Orthorhombic Pd3Pt5Ag from first principles

Pd3Pt5Ag was built from Pt8Cu (I4/mmm) by replacing Cu by Ag, then replacing 37.5% of the Pt by Pd in an ordered pattern.

Structure relaxed by r2SCAN in a DFT program. Relaxed separately: the hybrid HSE12s, PBEsol and the machine-learned potential SevenNet-l3i5.

Computing times, on virtual CPUs of a shared AMD EPYC server
Method | k-points | One run
r2SCAN | 9×9×9 | 4.3 min on 1 CPU
PBEsol | 9×9×9 | 2.5 min on 1 CPU
r2SCAN+SOC | 9×9×9 | 1.8 min on 4 CPUs
HSE12s | 9×9×9 | 2.4 min on 16 CPUs
SevenNet-l3i5 | n/a | under 1 s on 1 CPU
One run is the wall time to compute the 9-atom cell from scratch, at fixed geometry with those k-points, plus any analysis of its bands, orbitals and charges, which differs between methods.

HSE12s tends to make a metal's bands too wide and its moments too large, so a GGA is often nearer to measurement. HSE12s is a refit of the screened hybrid HSE06, with more exact exchange of half the range. The density of states is a broadened average over interpolated bands, and can be 20% or more from the value at the Fermi level itself.

{"space_group": "Imm2 (No. 44)", "abc_angstrom": [3.945, 8.359, 8.348], "angles": [90, 90, 90], "sites": [["Ag", "2a", 0, 0, 0.0018], ["Pd", "4d", 0, 0.3329, 0.666], ["Pt", "4d", 0, 0.3321, 0.3319], ["Pd", "2a", 0, 0, 0.6688], ["Pt", "2a", 0, 0, 0.3363], ["Pt", "4d", 0, 0.3339, 0.9986]]}

At 0 K, r2SCAN finds no imaginary vibration at the zone centre. Its r2SCAN energy of mixing from Pt8Ag and Pd8Ag in the I4/mmm structure is −19 meV/atom.

Formation energy (eV/atom): r2SCAN gives −0.014, PBEsol gives −0.004, SevenNet-l3i5 gives −0.017
Volume per atom (Å³): r2SCAN gives 15.30, HSE12s gives 15.15, PBEsol gives 14.97, SevenNet-l3i5 gives 15.84
Bulk modulus (GPa): PBEsol gives 239, SevenNet-l3i5 gives 196
Density of states within 0.4 eV of E_F (states/eV per atom): r2SCAN gives 1.37, HSE12s gives 0.85, PBEsol gives 1.45
Shear modulus (GPa): PBEsol gives 72, SevenNet-l3i5 gives 50
Debye temperature from elasticity (K): PBEsol gives 278, SevenNet-l3i5 gives 233

It has no band gap in r2SCAN, and the states at the Fermi level are mainly Pt d and Pd d. It has none in HSE12s either.